Ca3BiO6 (R-3)

This crystal was modelled from Sr3BiO6 (R-3) by replacing Sr by Ca.

The geometry is from r2SCAN (VASP, 520 eV cutoff) under symmetry constraints. Values from the machine-learned potential SevenNet-l3i5 follow a separate relaxation.

Computing times, on virtual CPUs of a shared Intel Xeon server
Method | k-points | One run
r2SCAN (VASP) | 6×6×6 | 5.9 min on 1 CPU
SCAN (VASP) | 6×6×6 | 8.2 min on 1 CPU
OFR2 (VASP) | 6×6×6 | 3.3 min on 1 CPU
SevenNet-l3i5 | n/a | under 1 s on 1 CPU
One run is the wall time to compute the 10-atom cell from scratch, at fixed geometry with those k-points, plus any analysis of its bands, orbitals and charges, which differs between methods.

The density of states is a broadened average over interpolated bands, and can be 20% or more from the value at the Fermi level itself.

Method | Formation energy (eV/atom) | Volume per atom (Å³) | Bulk modulus (GPa) | Density of states at E_F (states/eV per atom)
r2SCAN | −2.228 | 14.82 | n/a | 1.27
SevenNet-l3i5 | −2.056 | 15.29 | 82 | n/a

It has no band gap in r2SCAN, and the states at the Fermi level are mainly O p. The hybrid HSE06 in the program VASP has no result, as it failed a test of convergence.

At 0 K, SevenNet-l3i5 finds no imaginary vibration in a supercell of 80 atoms.

The crystal is trigonal (R-3). Its primitive cell in extended XYZ format, in Å:
10
Lattice="4.9061 2.9533 -1.7051 4.9061 0 3.4101 4.9061 -2.9533 -1.7051" pbc="T T T"
O 8.652 0.966 1.343
O 6.066 -0.966 -1.343
O 8.652 -1.647 0.165
O 6.066 1.647 -0.165
O 8.652 0.68 -1.509
O 6.066 -0.68 1.509
Ca 0 0 0
Ca 4.142 0 0
Ca 10.576 0 0
Bi 7.359 0 0